Relaxed structures: Cs2YAgBr6

In Cs2YAgBr6, every Y atom was replaced by La or Lu. Each began in the structure of Cs2YAgBr6, and the atoms and the lattice relaxed within its symmetry.

Cs2YAgBr6 (Fm-3m), relaxed in HSE06 (VASP):
{"group": "Fm-3m", "cell": {"a": 11.329}, "sites": [["Ag", "4a", 0, 0, 0], ["Br", "24e", 0, 0, 0.2544], ["Cs", "8c", 0.25, 0.25, 0.25], ["Y", "4b", 0, 0, 0.5]]}

Cs2LaAgBr6 (Fm-3m), relaxed in PBEsol (VASP):
{"group": "Fm-3m", "cell": {"a": 11.339}, "sites": [["Ag", "4a", 0, 0, 0], ["Br", "24e", 0, 0, 0.2456], ["Cs", "8c", 0.25, 0.25, 0.25], ["La", "4b", 0, 0, 0.5]]}

Cs2LaAgBr6 (Fm-3m), relaxed in r2SCAN (VASP):
{"group": "Fm-3m", "cell": {"a": 11.511}, "sites": [["Ag", "4a", 0, 0, 0], ["Br", "24e", 0, 0, 0.2468], ["Cs", "8c", 0.25, 0.25, 0.25], ["La", "4b", 0, 0, 0.5]]}

Cs2LuAgBr6 (Fm-3m), relaxed in PBEsol (VASP):
{"group": "Fm-3m", "cell": {"a": 11.015}, "sites": [["Ag", "4a", 0, 0, 0], ["Br", "24e", 0, 0, 0.2534], ["Cs", "8c", 0.25, 0.25, 0.25], ["Lu", "4b", 0, 0, 0.5]]}
